Relaxed structures: WSSe

In WSSe, every W atom was replaced by Mo or Sn. Each began in the structure of WSSe, and the atoms and the lattice relaxed within its symmetry.

WSSe (P-6m2), relaxed in r2SCAN+D3(BJ)-ATM (our DFT code):
{"group": "P-6m2", "cell": {"a": 3.234, "c": 12.885}, "sites": [["S", "2g", 0, 0, 0.1195], ["Se", "2i", "2/3", "1/3", 0.369], ["W", "1b", 0, 0, 0.5], ["W", "1e", "2/3", "1/3", 0]]}

WSSe (P-6m2), relaxed in rev-vdW-DF2 (CP2K):
{"group": "P-6m2", "cell": {"a": 3.241, "c": 12.848}, "sites": [["S", "2g", 0, 0, 0.1211], ["Se", "2i", "2/3", "1/3", 0.3664], ["W", "1b", 0, 0, 0.5], ["W", "1e", "2/3", "1/3", 0]]}

MoSSe (P-6m2), relaxed in r2SCAN+D3(BJ)-ATM (our DFT code):
{"group": "P-6m2", "cell": {"a": 3.237, "c": 12.822}, "sites": [["Mo", "1b", 0, 0, 0.5], ["Mo", "1e", "2/3", "1/3", 0], ["S", "2g", 0, 0, 0.1196], ["Se", "2i", "2/3", "1/3", 0.369]]}

SnSSe (P-6m2), unstable to distortion according to a learned potential, relaxed in PBE+D3(BJ) (our DFT code):
{"group": "P-6m2", "cell": {"a": 3.722, "c": 11.434}, "sites": [["S", "2g", 0, 0, 0.1414], ["Se", "2i", "2/3", "1/3", 0.3483], ["Sn", "1b", 0, 0, 0.5], ["Sn", "1e", "2/3", "1/3", 0]]}

SnSSe (P-6m2), unstable to distortion according to a learned potential, relaxed in rev-vdW-DF2 (CP2K):
{"group": "P-6m2", "cell": {"a": 3.828, "c": 11.479}, "sites": [["S", "2g", 0, 0, 0.1442], ["Se", "2i", "2/3", "1/3", 0.3463], ["Sn", "1b", 0, 0, 0.5], ["Sn", "1e", "2/3", "1/3", 0]]}

SnSSe (P-6m2), held on the lattice of WSSe, relaxed in PBE+D3(BJ) (our DFT code):
{"group": "P-6m2", "cell": {"a": 3.214, "c": 12.468}, "sites": [["S", "2g", 0, 0, 0.1396], ["Se", "2i", "2/3", "1/3", 0.3265], ["Sn", "1b", 0, 0, 0.5], ["Sn", "1e", "2/3", "1/3", 0]]}
